Crystal record: Mg5Ag4Cu (P4/mmm)

The starting structure is a calculated one from the Alexandria database (agm003642637).

Method
The geometry is from r2SCAN (our DFT code, 500 eV cutoff) under symmetry constraints. Values from PBEsol (our DFT code) and the machine-learned potential PET-OMat-S follow a separate relaxation.

Computing times, on virtual CPUs of a shared AMD EPYC server
Method | k-points | One run
r2SCAN (our DFT code) | 10×10×2 | 56 s on 1 CPU
r2SCAN (VASP) | 10×10×2 | not given
PBEsol (our DFT code) | 10×10×2 | 39 s on 1 CPU
HSE06 (our DFT code) | 10×10×2 | 49 s on 8 CPUs
HSE12s (our DFT code) | 10×10×2 | 34 s on 8 CPUs
PET-OMat-S | n/a | under 1 s on 1 CPU
One run is the wall time to compute the 10-atom cell from scratch, at fixed geometry with those k-points, plus any analysis of its bands, orbitals and charges, which differs between methods.

The density of states is a broadened average over interpolated bands, and can be 20% or more from the value at the Fermi level itself.

Properties
Property | Method and value
Formation energy (eV/atom) | r2SCAN gives −0.179, PBEsol gives −0.210, PET-OMat-S gives −0.217
Volume per atom (Å³) | r2SCAN gives 17.44, PBEsol gives 17.16, PET-OMat-S gives 17.92
Bulk modulus (GPa) | PBEsol gives 74, PET-OMat-S gives 63
Density of states at E_F (states/eV per atom) | r2SCAN gives 0.26, PBEsol gives 0.27
Highest phonon at Γ (cm⁻¹) | PBEsol gives 268, PET-OMat-S gives 257

It has no band gap in r2SCAN. It has none in HSE06 or HSE12s either. The force field EAM has no result, as it relaxes the parent to another structure.

Stability
At 0 K, PBEsol finds no imaginary vibration at the zone centre.

Structure
The crystal is tetragonal (P4/mmm). Its primitive cell in POSCAR format:
Mg5Ag4Cu
1.0
3.2552 0 0
0 3.2552 0
0 0 16.4625
Mg Cu Ag
5 1 4
Direct
0 0 0
0 0 0.2039
0 0 0.7961
0 0 0.4086
0 0 0.5914
0.5 0.5 0.5
0.5 0.5 0.1021
0.5 0.5 0.8979
0.5 0.5 0.3067
0.5 0.5 0.6933